Relaxed structures: Ba2ScO3Cl

In Ba2ScO3Cl, every Sc atom was replaced by Ga, In or Lu. Each began in the structure of Ba2ScO3Cl, and the atoms and the lattice relaxed within its symmetry.

Ba2ScO3Cl (P4/nmm), relaxed in r2SCAN+rVV10:
{"group": "P4/nmm", "origin": 2, "cell": {"a": 4.185, "c": 14.771}, "sites": [["Ba", "2c", 0.25, 0.25, 0.6495], ["Ba", "2c", 0.25, 0.25, 0.9036], ["Cl", "2c", 0.25, 0.25, 0.4242], ["O", "2c", 0.25, 0.25, 0.0806], ["O", "4f", 0.25, 0.75, 0.2345], ["Sc", "2c", 0.25, 0.25, 0.2137]]}

Ba2GaO3Cl (P4/nmm), relaxed in r2SCAN+rVV10:
{"group": "P4/nmm", "origin": 2, "cell": {"a": 4.006, "c": 15.211}, "sites": [["Ba", "2c", 0.25, 0.25, 0.6534], ["Ba", "2c", 0.25, 0.25, 0.9052], ["Cl", "2c", 0.25, 0.25, 0.4279], ["Ga", "2c", 0.25, 0.25, 0.2043], ["O", "2c", 0.25, 0.25, 0.0815], ["O", "4f", 0.25, 0.75, 0.228]]}

Ba2InO3Cl (P4/nmm), relaxed in r2SCAN+rVV10:
{"group": "P4/nmm", "origin": 2, "cell": {"a": 4.221, "c": 14.949}, "sites": [["Ba", "2c", 0.25, 0.25, 0.6475], ["Ba", "2c", 0.25, 0.25, 0.9049], ["Cl", "2c", 0.25, 0.25, 0.4259], ["In", "2c", 0.25, 0.25, 0.2142], ["O", "2c", 0.25, 0.25, 0.0745], ["O", "4f", 0.25, 0.75, 0.238]]}

Ba2LuO3Cl (P4/nmm), relaxed in PBEsol:
{"group": "P4/nmm", "origin": 2, "cell": {"a": 4.298, "c": 14.637}, "sites": [["Ba", "2c", 0.25, 0.25, 0.6472], ["Ba", "2c", 0.25, 0.25, 0.9043], ["Cl", "2c", 0.25, 0.25, 0.4239], ["Lu", "2c", 0.25, 0.25, 0.2176], ["O", "2c", 0.25, 0.25, 0.0754], ["O", "4f", 0.25, 0.75, 0.2403]]}

Ba2LuO3Cl (P4/nmm), relaxed in r2SCAN+rVV10:
{"group": "P4/nmm", "origin": 2, "cell": {"a": 4.311, "c": 14.736}, "sites": [["Ba", "2c", 0.25, 0.25, 0.6471], ["Ba", "2c", 0.25, 0.25, 0.9043], ["Cl", "2c", 0.25, 0.25, 0.4243], ["Lu", "2c", 0.25, 0.25, 0.2174], ["O", "2c", 0.25, 0.25, 0.076], ["O", "4f", 0.25, 0.75, 0.2398]]}

Ba2GaO3Cl (P4/nmm), held on the lattice of Ba2ScO3Cl, relaxed in r2SCAN:
{"group": "P4/nmm", "origin": 2, "cell": {"a": 4.2, "c": 14.891}, "sites": [["Ba", "2c", 0.25, 0.25, 0.6539], ["Ba", "2c", 0.25, 0.25, 0.9032], ["Cl", "2c", 0.25, 0.25, 0.4223], ["Ga", "2c", 0.25, 0.25, 0.2048], ["O", "2c", 0.25, 0.25, 0.0811], ["O", "4f", 0.25, 0.75, 0.2279]]}

Ba2GaO3Cl (P4/nmm), held on the lattice of Ba2ScO3Cl, relaxed in PBEsol:
{"group": "P4/nmm", "origin": 2, "cell": {"a": 4.167, "c": 14.674}, "sites": [["Ba", "2c", 0.25, 0.25, 0.6526], ["Ba", "2c", 0.25, 0.25, 0.9028], ["Cl", "2c", 0.25, 0.25, 0.4222], ["Ga", "2c", 0.25, 0.25, 0.2066], ["O", "2c", 0.25, 0.25, 0.0803], ["O", "4f", 0.25, 0.75, 0.2296]]}

Ba2GaO3Cl (P4/nmm), held on the lattice of Ba2ScO3Cl, relaxed in r2SCAN+rVV10:
{"group": "P4/nmm", "origin": 2, "cell": {"a": 4.185, "c": 14.773}, "sites": [["Ba", "2c", 0.25, 0.25, 0.6524], ["Ba", "2c", 0.25, 0.25, 0.903], ["Cl", "2c", 0.25, 0.25, 0.4235], ["Ga", "2c", 0.25, 0.25, 0.2061], ["O", "2c", 0.25, 0.25, 0.0813], ["O", "4f", 0.25, 0.75, 0.2291]]}
